Relaxed structures: Mo2CoS4

Biaxial strain was applied to Mo2CoS4 in the (001) plane. Positive strain is tensile. The atoms and the rest of the lattice relaxed, so that the only stress is the imposed one.

Mo2CoS4 (C2/m), +0.5% biaxial strain in the (001) plane, relaxed in PBEsol (VASP):
{"group": "C2/m", "cell": {"a": 12.216, "b": 3.175, "c": 5.831, "beta": 114.88}, "sites": [["Co", "2a", 0, 0, 0], ["Mo", "4i", 0.239, 0.5, 0.6836], ["S", "4i", 0.0963, 0, 0.4273], ["S", "4i", 0.1311, 0.5, 0.9746]]}

Mo2CoS4 (C2/m), +1% biaxial strain in the (001) plane, relaxed in PBEsol (VASP):
{"group": "C2/m", "cell": {"a": 12.277, "b": 3.191, "c": 5.815, "beta": 115.01}, "sites": [["Co", "2a", 0, 0, 0], ["Mo", "4i", 0.2394, 0.5, 0.6839], ["S", "4i", 0.097, 0, 0.4281], ["S", "4i", 0.1308, 0.5, 0.9742]]}

Mo2CoS4 (C2/m), +1.5% biaxial strain in the (001) plane, relaxed in PBEsol (VASP):
{"group": "C2/m", "cell": {"a": 12.337, "b": 3.207, "c": 5.8, "beta": 115.16}, "sites": [["Co", "2a", 0, 0, 0], ["Mo", "4i", 0.2398, 0.5, 0.6842], ["S", "4i", 0.0977, 0, 0.429], ["S", "4i", 0.1305, 0.5, 0.9737]]}

Mo2CoS4 (C2/m), +1.5% biaxial strain in the (001) plane, other dimensions held, relaxed in PBEsol (VASP):
{"group": "C2/m", "cell": {"a": 12.337, "b": 3.207, "c": 5.862, "beta": 115.07}, "sites": [["Co", "2a", 0, 0, 0], ["Mo", "4i", 0.2395, 0.5, 0.6832], ["S", "4i", 0.0978, 0, 0.4279], ["S", "4i", 0.1313, 0.5, 0.9756]]}
